Crystal record: Mg2IrNiO6 (P21/c)

The starting structure is Materials Project mp-1345538.

Method
VASP relaxed the atoms and the lattice in PBE+U, with PBE PAW potentials (O, Mg, Ni_pv, Ir), a 520 eV cutoff, Gaussian smearing of 0.05 eV, U = 6.2 eV on Ni d and 5×4×3 k-points along the computed cell's own vectors. r2SCAN was run once at that geometry, with no U, from the same starting spins. The spins are collinear and spin–orbit coupling is left out, so no moment has an orbital part. An atom's moment is the part within a sphere round it, so the atoms' moments needn't add up to the cell's. In a test, such moments on V to Ni lay typically 0.2 to 0.4 μB from measured ordered moments. In a test, a search of spin orders like the one below ended with antiparallel spins for three in four known antiferromagnets, and with parallel ones for seven in eight ferromagnets.

Computing times, on virtual CPUs of a shared server
Method | k-points | Work | Runs | Total CPU time
PBE+U (VASP) | 5×4×3 | 1 cell of 20 atoms, relaxed | 12 | 15 h
r2SCAN (VASP) | 5×4×3 | 1 cell of 20 atoms, fixed geometry | 1 | 72 min
A total includes any relaxation, mostly from another method's geometry, and further runs for band edges, spin states, other properties or references, whose cells and meshes can differ.

In a metal, r2SCAN tends to overstate moments. The PBE+U formation energy is against the pure elements, each relaxed by the same method but with no U on Ni. It includes the fitted corrections of Wang et al. (2021) that the Materials Project uses: −0.687 eV for each O and −2.541 eV for each Ni. In a test on known compounds, such values lay typically 0.05 eV per atom from measured enthalpies, and over 0.18 in one case of ten. It doesn't show whether the crystal is stable against other compounds.

Results
Property | Method and value
Net spin moment of the 20-atom cell | PBE+U gives 1.56 μB, r2SCAN gives 5.89 μB
Formation energy | PBE+U gives −1.888 eV/atom
Volume | PBE+U gives 10.29 Å³ per atom

In PBE+U the state given has antiparallel spins that don't cancel, and no gap or one of under 0.1 eV. Its spins started with sizes of 3 μB on Ni and 1 μB on Ir. The crystal was first relaxed from a start with parallel spins, and two other patterns of signs were then tried at that geometry. The first state is the one given. The nearest other had antiparallel spins that cancel, and lay 43 meV per atom of Ir or Ni above it. An order that wasn't tried may lie lower. The relaxation kept the symmetry of the atoms and their starting spins. Any distortions of under 0.02 Å were then averaged out. r2SCAN reached another spin state than PBE+U did.

Structure
The crystal is monoclinic (P21/c). Its 20-atom cell in JSON:
{"lattice_angstrom": [[5.1198, 0.0, 0.0082], [0.0, 5.3115, 0.0], [-5.1016, 0.0, 7.5633]], "species": ["O", "O", "O", "O", "O", "O", "O", "O", "O", "O", "O", "O", "Mg", "Mg", "Mg", "Mg", "Ni", "Ni", "Ir", "Ir"], "fractional": [[0.6048, 0.4223, 0.7395], [0.8771, 0.1771, 0.0592], [0.2449, 0.1937, 0.4161], [0.7551, 0.6937, 0.0839], [0.1229, 0.6771, 0.4408], [0.3952, 0.9223, 0.7605], [0.6048, 0.0777, 0.2395], [0.8771, 0.3229, 0.5592], [0.2449, 0.3063, 0.9161], [0.1229, 0.8229, 0.9408], [0.7551, 0.8063, 0.5839], [0.3952, 0.5777, 0.2605], [0.2301, 0.9415, 0.2383], [0.7699, 0.4415, 0.2617], [0.2301, 0.5585, 0.7383], [0.7699, 0.0585, 0.7617], [0.0, 0.5, 0.0], [0.0, 0.0, 0.5], [0.5, 0.5, 0.5], [0.5, 0.0, 0.0]]}

Spin moments in μB, in the same order of atoms:
PBE+U: 0.10 0.18 0.16 0.16 0.18 0.10 0.10 0.18 0.16 0.18 0.16 0.10 0.01 0.01 0.01 0.01 −1.70 −1.70 1.33 1.33
r2SCAN: 0.02 0.21 0.11 0.11 0.21 0.02 0.02 0.21 0.11 0.21 0.11 0.02 0.00 0.00 0.00 0.00 1.57 1.57 0.60 0.60